Relaxed structures from a DFT study of 3C-SiC (F-43m) with Ge on 3.7% of the C sites (1.8×10²¹ cm⁻³); periodic array of neutral dopants, at the undoped r2SCAN lattice

They can include metastable forms, forms that only their symmetry keeps from distorting, and reference structures, such as a clean host or a free molecule. Many lattices were held, and may come from another functional.

A doped cell (GeSi27C26), relaxed in r2SCAN on the undoped crystal's lattice:
{"group": "F-43m", "cell": {"a": 13.07}, "sites": [["C", "16e", 0.0832, 0.0832, 0.0832], ["C", "16e", 0.0833, 0.0833, 0.4167], ["C", "24g", 0.0833, 0.25, 0.25], ["C", "48h", 0.0805, 0.0805, 0.7498], ["Ge", "4d", 0.25, 0.25, 0.75], ["Si", "4b", 0, 0, 0.5], ["Si", "16e", 0.1556, 0.1556, 0.8444], ["Si", "16e", 0.1666, 0.1666, 0.1666], ["Si", "24f", 0, 0, 0.1671], ["Si", "48h", 0.0002, "1/6", "1/3"]]}
